Crystal record: RbZn4P2As (P4/mmm)

This crystal was derived from RbMg4P2As (P4/mmm) by replacing Mg by Zn.

Method
HSE06: hybrid DFT (our DFT code), gave the structure
r2SCAN: meta-GGA DFT (our DFT code), relaxed for itself
r2SCAN+SOC: meta-GGA DFT (our DFT code), relaxed for itself
PET-OMat-S: machine-learned potential, relaxed for itself

Computing times, on virtual CPUs of a shared AMD EPYC server
Method | k-points | One run
HSE06 (our DFT code) | 6×6×3 | 61 s on 2 CPUs
r2SCAN (our DFT code) | 6×6×3 | 22 s on 1 CPU
r2SCAN+SOC (our DFT code) | 6×6×3 | 43 s on 1 CPU
MS1 (VASP) | 6×6×3 | not given
PET-OMat-S | n/a | under 1 s on 1 CPU
One run is the wall time to compute the 8-atom cell from scratch, at fixed geometry with those k-points, plus any analysis of its bands, orbitals and charges, which differs between methods.

The formation energy's elemental references include orthorhombic P.

Structure
The crystal is tetragonal (P4/mmm). Its primitive cell in extended XYZ format, in Å:
8
Lattice="4.1103 0 0 0 0 -4.1103 0 10.334 0" pbc="T T T"
Zn 0 3.501 -2.055
Zn 0 6.833 -2.055
Zn 2.055 3.501 0
Zn 2.055 6.833 0
P 2.055 2.227 -2.055
P 2.055 8.107 -2.055
As 0 5.167 0
Rb 0 0 0

Stability
At 0 K, PBEsol in our DFT code finds it unstable, with imaginary vibration at the zone centre (down to 61i cm⁻¹).

Properties
Band gap (eV): HSE06 gives 0.96, r2SCAN gives 0.56, r2SCAN+SOC gives 0.51
Formation energy (eV/atom): HSE06 gives −0.377, r2SCAN gives −0.389, r2SCAN+SOC gives −0.389, PET-OMat-S gives −0.300
Volume per atom (Å³): HSE06 gives 21.82, r2SCAN gives 21.31, r2SCAN+SOC gives 21.30, PET-OMat-S gives 22.19
Bulk modulus (GPa): PET-OMat-S gives 37
Harmonic-mean electron mass (m_e): r2SCAN gives 0.225, r2SCAN+SOC gives 0.225
Harmonic-mean hole mass (m_e): r2SCAN gives 0.32, r2SCAN+SOC gives 0.32

In HSE06 the gap is direct. All-electron LDA in the program FLEUR disagrees on the band gap, giving 0.02 eV. Local-orbital LDA in the program CP2K disagrees on the band gap, giving 0.16 eV.